Relaxed structures: TaNbP2

A uniaxial stress strained TaNbP2 along [100]. Positive strain is tensile. Indices refer to the conventional cell of the ordered crystal (Imm2). On the tetragonal axes of the simpler crystal in which Nb and Ta aren't told apart, [100] is of the type <100>. The atoms and the rest of the lattice relaxed, so that the only stress is the imposed one.

TaNbP2 (Imm2), -1% uniaxial strain along [100], relaxed in PBE (GPAW):
{"group": "Imm2", "cell": {"a": 3.299, "b": 3.361, "c": 11.47}, "sites": [["Nb", "2b", 0, 0.5, 0.7501], ["P", "2a", 0, 0, 0.0828], ["P", "2b", 0, 0.5, 0.3331], ["Ta", "2a", 0, 0, 0.4994]]}

TaNbP2 (Imm2), -0.5% uniaxial strain along [100], relaxed in PBE (GPAW):
{"group": "Imm2", "cell": {"a": 3.316, "b": 3.355, "c": 11.45}, "sites": [["Nb", "2b", 0, 0.5, 0.75], ["P", "2a", 0, 0, 0.0828], ["P", "2b", 0, 0.5, 0.3329], ["Ta", "2a", 0, 0, 0.4996]]}

TaNbP2 (Imm2), +0.5% uniaxial strain along [100], relaxed in PBE (GPAW):
{"group": "Imm2", "cell": {"a": 3.34, "b": 3.349, "c": 11.424}, "sites": [["Nb", "2b", 0, 0.5, 0.7501], ["P", "2a", 0, 0, 0.9171], ["P", "2b", 0, 0.5, 0.1674], ["Ta", "2a", 0, 0, 0.5001]]}

TaNbP2 (Imm2), +1% uniaxial strain along [100], relaxed in PBE (GPAW):
{"group": "Imm2", "cell": {"a": 3.333, "b": 3.366, "c": 11.41}, "sites": [["Nb", "2b", 0, 0.5, 0.7501], ["P", "2a", 0, 0, 0.9171], ["P", "2b", 0, 0.5, 0.1676], ["Ta", "2a", 0, 0, 0.4999]]}

TaNbP2 (Imm2), +1% uniaxial strain along [100], other dimensions held, relaxed in PBE (GPAW):
{"group": "Imm2", "cell": {"a": 3.348, "b": 3.366, "c": 11.435}, "sites": [["Nb", "2b", 0, 0.5, 0.75], ["P", "2a", 0, 0, 0.9172], ["P", "2b", 0, 0.5, 0.1675], ["Ta", "2a", 0, 0, 0.5]]}
